Relaxed structures: SiC

Films of SiC with (10-10) faces were cut to different thicknesses. Each has the bulk's composition, and bare surfaces. The in-plane lattice was held at the bulk's, and all atoms relaxed.

The (10-10) surface of SiC (P63/mmc), 9.9 Å film, relaxed in PBE (GPAW):
16
Lattice="2.8766 0 0 0 4.7618 0 0 0 22.1168" pbc="T T F"
C 0 1.19 6.595
Si 1.438 0.059 7.326
Si 1.438 2.322 7.326
C 0 3.571 8.077
C 1.438 1.19 9.043
Si 0 0.005 9.809
Si 0 2.376 9.809
C 1.438 3.571 10.607
C 0 1.19 11.509
Si 1.438 2.386 12.308
Si 1.438 4.757 12.308
C 0 3.571 13.074
C 1.438 1.19 14.04
Si 0 2.44 14.791
Si 0 4.703 14.791
C 1.438 3.571 15.521

The (10-10) surface of SiC (P63/mmc), 12.4 Å film, relaxed in PBE (GPAW):
20
Lattice="2.8766 0 0 0 4.7618 0 0 0 24.6031" pbc="T T F"
C 0 1.19 6.597
Si 1.438 0.058 7.327
Si 1.438 2.323 7.327
C 0 3.571 8.076
C 1.438 1.19 9.037
Si 0 0.006 9.808
Si 0 2.375 9.808
C 1.438 3.571 10.611
C 0 1.19 11.491
Si 1.438 0 12.302
Si 1.438 2.381 12.302
C 0 3.571 13.112
C 1.438 1.19 13.993
Si 0 2.387 14.795
Si 0 4.756 14.795
C 1.438 3.571 15.567
C 0 1.19 16.527
Si 1.438 2.439 17.276
Si 1.438 4.704 17.276
C 0 3.571 18.007
